Relaxed structures: Sb2S3

One point defect at a time was put into strained Sb2S3: Sb vacancy; S vacancy (3-fold site). The perfect cell has 35 atoms. Its lattice was held, and the atoms relaxed.

A neutral Sb vacancy in Sb2S3 (R-3m), under -0.5% of biaxial strain in the (0001) plane, 35-atom cell, relaxed in PBE+D3(BJ) (VASP):
{"group": "R3", "cell": {"a": 10.211, "c": 27.315}, "sites": [["S", "3a", 0, 0, 0.2126], ["S", "3a", 0, 0, 0.4239], ["S", "3a", 0, 0, 0.6428], ["S", "9b", 0.0437, 0.8068, 0.0949], ["S", "9b", 0.0471, 0.7992, 0.8784], ["S", "9b", 0.0575, 0.8117, 0.3109], ["S", "9b", 0.1323, 0.4271, 0.214], ["S", "9b", 0.1415, 0.4226, 0.4277], ["S", "9b", 0.1529, 0.4307, 0.6428], ["Sb", "3a", 0, 0, 0.0286], ["Sb", "9b", 0.0447, 0.807, 0.6964], ["Sb", "9b", 0.0491, 0.8031, 0.4956], ["Sb", "9b", 0.1354, 0.4293, 0.0323], ["Sb", "9b", 0.1463, 0.4204, 0.8283]]}

A neutral S vacancy (3-fold site) in Sb2S3 (R-3m), under -0.5% of biaxial strain in the (0001) plane, 35-atom cell, relaxed in PBE+D3(BJ) (VASP):
{"group": "R3", "cell": {"a": 10.211, "c": 27.315}, "sites": [["S", "3a", 0, 0, 0.0009], ["S", "3a", 0, 0, 0.7833], ["S", "9b", 0.0431, 0.8069, 0.6663], ["S", "9b", 0.0482, 0.8088, 0.4524], ["S", "9b", 0.0492, 0.8088, 0.8822], ["S", "9b", 0.1416, 0.4241, 0.2158], ["S", "9b", 0.1434, 0.4317, 0.9992], ["S", "9b", 0.1503, 0.4317, 0.7855], ["Sb", "3a", 0, 0, 0.4018], ["Sb", "3a", 0, 0, 0.6013], ["Sb", "9b", 0.0458, 0.8228, 0.2672], ["Sb", "9b", 0.0479, 0.8105, 0.0663], ["Sb", "9b", 0.1422, 0.4299, 0.3977], ["Sb", "9b", 0.1434, 0.4292, 0.6003]]}
